Trigonal HgBe3S2Se2 from first principles

This crystal was built from HgZn3S2Se2 (P3m1; itself made from ZnS by substitution) by replacing Zn by Be.

The geometry is from PBEsol (VASP, 450 eV cutoff) under symmetry constraints. Single-point runs followed with the hybrid HSE06@PBE (GPAW). Values from the machine-learned potential SevenNet-0 follow a separate relaxation.

Computing times, on virtual CPUs of a shared Intel Xeon server
Method | k-points | One run
PBEsol (VASP) | 8×8×2 | not given
HSE06@PBE (GPAW) | 4×4×1 | 24 s on 2 CPUs
SevenNet-0 | n/a | under 1 s on 1 CPU
One run is the wall time to compute the 8-atom cell from scratch, at fixed geometry with those k-points, plus any analysis of its bands, orbitals and charges, which differs between methods.

Spin-orbit coupling is left out of the properties listed below, though the crystal holds Hg. The formation energy's elemental references include the S8 molecule.

The crystal is trigonal (P3m1). Its primitive cell in JSON:
{"lattice_angstrom": [[3.6706, 0.0, 0.0], [-1.8353, 3.1788, 0.0], [0.0, 0.0, 12.3646]], "species": ["S", "S", "Be", "Be", "Be", "Se", "Se", "Hg"], "fractional": [[0.3333, 0.6667, 0.3966], [0.0, 0.0, 0.1782], [0.6667, 0.3333, 0.77], [0.3333, 0.6667, 0.2299], [0.0, 0.0, 0.0109], [0.6667, 0.3333, 0.9491], [0.0, 0.0, 0.7113], [0.0, 0.0, 0.504]]}

Hg has 3 S at 2.50 and 1 Se at 2.56 Å.

Band gap (eV): PBEsol gives 1.36, HSE06@PBE gives 2.42
Formation energy (eV/atom): PBEsol gives −0.656, SevenNet-0 gives −0.618
Volume per atom (Å³): PBEsol gives 18.03, SevenNet-0 gives 18.78
Mean static permittivity: PBEsol gives 10.1
Bulk modulus (GPa): PBEsol gives 75, SevenNet-0 gives 60
Harmonic-mean electron mass (m_e): PBEsol gives 0.264
Harmonic-mean hole mass (m_e): PBEsol gives 0.64
Mean electronic permittivity: PBEsol gives 6.78

In PBEsol the gap is direct; the valence edge is mainly S p.

At 0 K, PBEsol finds no imaginary vibration at the zone centre.